LaPd2SbP (P4/nmm)

The starting structure is a calculated one from the Open Quantum Materials Database.

Method
r2SCAN: meta-GGA DFT (our DFT code), gave the structure
HSE06: hybrid DFT (our DFT code), at the r2SCAN geometry
PBEsol: plane-wave DFT (our DFT code), relaxed for itself
PET-OMat-S: machine-learned potential, relaxed for itself

Computing times, on virtual CPUs of a shared AMD EPYC server
Method | k-points | One run
r2SCAN (our DFT code) | 7×7×3 | 43 s on 1 CPU
r2SCAN (VASP) | 7×7×3 | not given
PBEsol (our DFT code) | 7×7×3 | 21 s on 1 CPU
MS-B86bl (VASP) | 7×7×3 | not given
r2SCAN+SOC (our DFT code) | 7×7×3 | 41 s on 2 CPUs
HSE06 (our DFT code) | 7×7×3 | 50 s on 6 CPUs
PET-OMat-S | n/a | under 1 s on 1 CPU
One run is the wall time to compute the 10-atom cell from scratch, at fixed geometry with those k-points, plus any analysis of its bands, orbitals and charges, which differs between methods.

The formation energy's elemental references include orthorhombic P. HSE06 tends to make a metal's bands too wide and its moments too large, so a GGA is often nearer to measurement. The density of states is a broadened average over interpolated bands, and can be 20% or more from the value at the Fermi level itself.

Properties
Property | r2SCAN | HSE06 | PBEsol | PET-OMat-S
Formation energy (eV/atom) | −1.042 | n/a | −1.010 | −0.965
Volume per atom (Å³) | 20.53 | n/a | 19.87 | 20.70
Bulk modulus (GPa) | n/a | n/a | 121 | 103
Density of states at E_F (states/eV per atom) | 0.35 | 0.27 | 0.35 | n/a
Shear modulus (GPa) | n/a | n/a | 40 | 33
Debye temperature from elasticity (K) | n/a | n/a | 268 | 246
Highest phonon at Γ (cm⁻¹) | n/a | n/a | 303 | 287

It has no band gap in r2SCAN. It has none in HSE06 either. With 10×10×4 k-points in place of 7×7×3, r2SCAN gives a density of states at E_F of 0.31 states/eV per atom.

Stability
At 0 K, PBEsol finds no imaginary vibration at the zone centre.

Structure
{"space_group": "P4/nmm (No. 129, origin choice 1)", "abc_angstrom": [4.52, 4.52, 10.045], "angles": [90, 90, 90], "sites": [["P", "2b", 0, 0, 0.5], ["Pd", "2a", 0, 0, 0], ["Pd", "2c", 0, 0.5, 0.4057], ["Sb", "2c", 0, 0.5, 0.1404], ["La", "2c", 0.5, 0, 0.2713]]}